Relaxed structures: ThP2S6

Films of ThP2S6 were cut with (100) or (101) faces. Each has the bulk's composition, and bare surfaces. The in-plane lattice was held at the bulk's, and all atoms relaxed.

ThP2S6 (P42/m), relaxed in r2SCAN:
{"group": "P4_2/m", "cell": {"a": 7.017, "c": 9.936}, "sites": [["P", "4j", 0.0605, 0.3507, 0], ["S", "4j", 0.1746, 0.8229, 0], ["S", "8k", 0.2129, 0.3235, 0.1702], ["Th", "2e", 0, 0, 0.25]]}

ThP2S6 (P42/m), relaxed in r2SCAN+SOC:
{"group": "P4_2/m", "cell": {"a": 7.015, "c": 9.937}, "sites": [["P", "4j", 0.0604, 0.3506, 0], ["S", "4j", 0.1747, 0.8231, 0], ["S", "8k", 0.2129, 0.3233, 0.1702], ["Th", "2e", 0, 0, 0.25]]}

The (100) surface of ThP2S6 (P42/m), 13.9 Å film, relaxed in r2SCAN:
36
Lattice="7.0183 0 0 0 9.9355 0 0 0 24.8221" pbc="T T F"
P 6.715 4.968 6.444
S 5.646 3.254 6.602
S 5.646 6.681 6.602
S 2.317 1.698 7.388
S 2.317 8.238 7.388
S 5.83 0 7.667
S 1.3 4.968 7.745
P 2.51 0 8.447
Th 0.055 2.486 8.907
Th 0.055 7.449 8.907
P 4.602 0 9.305
S 1.301 0 10.107
S 5.83 4.968 10.129
S 4.783 1.69 10.378
S 4.783 8.245 10.378
S 1.517 3.275 11.206
S 1.517 6.66 11.206
P 0.447 4.968 11.372
P 6.571 4.968 13.45
S 5.501 3.275 13.616
S 5.501 6.66 13.616
S 2.235 1.69 14.444
S 2.235 8.245 14.444
S 5.718 0 14.715
S 1.189 4.968 14.693
P 2.416 0 15.517
Th 6.963 2.486 15.915
Th 6.963 7.449 15.915
P 4.509 0 16.375
S 5.718 4.968 17.077
S 1.189 0 17.156
S 4.701 1.698 17.434
S 4.701 8.238 17.434
S 1.373 3.254 18.221
S 1.373 6.681 18.221
P 0.303 4.968 18.379

The (100) surface of ThP2S6 (P42/m), 13.9 Å film, relaxed in PBEsol:
36
Lattice="6.9506 0 0 0 9.7519 0 0 0 24.8221" pbc="T T F"
P 6.615 4.876 6.501
S 5.555 3.151 6.669
S 5.555 6.601 6.669
S 2.303 1.706 7.41
S 2.303 8.045 7.41
S 5.794 0 7.698
S 1.289 4.876 7.787
P 2.487 0 8.464
Th 0.062 2.442 8.943
Th 0.062 7.31 8.943
P 4.565 0 9.344
S 1.286 0 10.138
S 5.768 4.876 10.139
S 4.732 1.697 10.415
S 4.732 8.054 10.415
S 1.529 3.176 11.23
S 1.529 6.576 11.23
P 0.462 4.876 11.382
P 6.489 4.876 13.44
S 5.422 3.176 13.592
S 5.422 6.576 13.592
S 2.218 1.697 14.407
S 2.218 8.054 14.407
S 5.665 0 14.684
S 1.182 4.876 14.683
P 2.386 0 15.478
Th 6.889 2.442 15.879
Th 6.889 7.31 15.879
P 4.463 0 16.359
S 5.662 4.876 17.035
S 1.157 0 17.125
S 4.647 1.706 17.412
S 4.647 8.045 17.412
S 1.395 3.151 18.154
S 1.395 6.601 18.154
P 0.336 4.876 18.321

The (100) surface of ThP2S6 (P42/m), 13.9 Å film, relaxed in r2SCAN+SOC:
36
Lattice="7.0134 0 0 0 9.9323 0 0 0 24.8221" pbc="T T F"
P 6.717 4.966 6.441
S 5.644 3.255 6.605
S 5.644 6.677 6.605
S 2.322 1.698 7.39
S 2.322 8.234 7.39
S 5.835 0 7.668
S 1.306 4.966 7.745
P 2.515 0 8.448
Th 0.06 2.486 8.906
Th 0.06 7.447 8.906
P 4.606 0 9.306
S 1.306 0 10.108
S 5.828 4.966 10.126
S 4.787 1.69 10.379
S 4.787 8.242 10.379
S 1.518 3.274 11.207
S 1.518 6.659 11.207
P 0.448 4.966 11.372
P 6.565 4.966 13.45
S 5.495 3.274 13.616
S 5.495 6.659 13.616
S 2.227 1.69 14.443
S 2.227 8.242 14.443
S 5.708 0 14.714
S 1.185 4.966 14.697
P 2.407 0 15.516
Th 6.953 2.486 15.916
Th 6.953 7.447 15.916
P 4.499 0 16.374
S 5.707 4.966 17.078
S 1.178 0 17.154
S 4.692 1.698 17.432
S 4.692 8.234 17.432
S 1.369 3.255 18.217
S 1.369 6.677 18.217
P 0.296 4.966 18.381

The (101) surface of ThP2S6 (P42/m), 11.3 Å film, relaxed in r2SCAN:
36
Lattice="12.1641 0 0 0 7.0183 0 0 0 23.0782" pbc="T T F"
S 0.853 1.578 6.367
S 3.308 6.217 6.746
S 6.819 1.973 6.954
P 2.195 0.788 7.484
S 8.199 5.759 7.944
S 9.915 2.041 8.367
Th 5.356 7.015 8.373
S 3.499 2.02 8.488
P 7.94 2.292 8.595
S 11.931 5.529 8.762
P 7.594 4.41 9.337
P 1.219 6.832 9.294
S 5.601 4.505 9.633
S 7.218 1.237 10.229
Th 10 6.92 10.245
S 2.772 5.948 10.322
S 0.449 1.305 10.498
S 8.684 4.542 11.029
S 3.346 2.476 12.049
S 11.581 5.714 12.58
Th 2.03 0.099 12.833
S 9.257 1.07 12.756
S 4.811 5.781 12.849
S 6.428 2.513 13.446
P 4.435 2.609 13.741
P 10.81 0.186 13.784
S 0.098 1.49 14.316
P 4.089 4.726 14.483
S 8.53 4.998 14.59
Th 6.673 0.003 14.705
S 2.114 4.977 14.711
S 3.83 1.259 15.134
P 9.835 6.23 15.594
S 5.21 5.045 16.124
S 8.722 0.801 16.332
S 11.177 5.44 16.711

The (101) surface of ThP2S6 (P42/m), 11.3 Å film, relaxed in PBEsol:
36
Lattice="11.9754 0 0 0 6.9506 0 0 0 23.0782" pbc="T T F"
S 0.77 1.624 6.385
S 3.281 6.235 6.766
S 6.664 1.947 7.022
P 2.138 0.852 7.497
S 8.047 5.785 8.031
S 9.798 2.021 8.39
Th 5.225 0.042 8.515
S 3.401 2.088 8.551
P 7.82 2.28 8.638
S 11.718 5.467 8.802
P 1.186 6.799 9.292
P 7.458 4.389 9.394
S 5.454 4.446 9.666
S 7.114 1.271 10.317
S 2.797 5.93 10.281
Th 9.823 6.874 10.281
S 0.433 1.317 10.54
S 8.547 4.509 11.095
S 3.296 2.442 11.984
S 11.409 5.634 12.538
Th 2.02 0.076 12.797
S 9.045 1.02 12.798
S 4.729 5.68 12.761
S 6.388 2.505 13.413
P 4.384 2.562 13.684
P 10.656 0.151 13.786
S 0.125 1.483 14.276
P 4.023 4.671 14.44
S 8.442 4.863 14.527
Th 6.617 6.908 14.563
S 2.045 4.929 14.688
S 3.796 1.165 15.047
P 9.704 6.098 15.581
S 5.179 5.004 16.056
S 8.561 0.716 16.312
S 11.072 5.327 16.693

The (101) surface of ThP2S6 (P42/m), 11.3 Å film, relaxed in r2SCAN+SOC:
36
Lattice="12.1588 0 0 0 7.0134 0 0 0 23.0782" pbc="T T F"
S 0.85 1.57 6.367
S 3.305 6.205 6.747
S 6.816 1.969 6.952
P 2.193 0.782 7.484
S 8.194 5.753 7.942
S 9.91 2.037 8.368
Th 5.354 7.006 8.369
S 3.498 2.015 8.487
P 7.935 2.288 8.595
S 11.923 5.52 8.765
P 7.59 4.405 9.336
P 1.217 6.823 9.295
S 5.597 4.502 9.632
S 7.211 1.232 10.228
Th 9.995 6.914 10.246
S 2.769 5.94 10.325
S 0.447 1.303 10.497
S 8.679 4.537 11.028
S 3.345 2.476 12.05
S 11.577 5.71 12.581
Th 2.029 0.1 12.832
S 9.255 1.074 12.753
S 4.812 5.781 12.851
S 6.427 2.512 13.446
P 4.434 2.609 13.742
P 10.807 0.19 13.783
S 0.101 1.493 14.313
P 4.089 4.726 14.483
S 8.526 4.999 14.591
Th 6.67 0.007 14.709
S 2.113 4.976 14.71
S 3.83 1.261 15.136
P 9.831 6.232 15.594
S 5.208 5.045 16.126
S 8.719 0.809 16.331
S 11.174 5.443 16.711
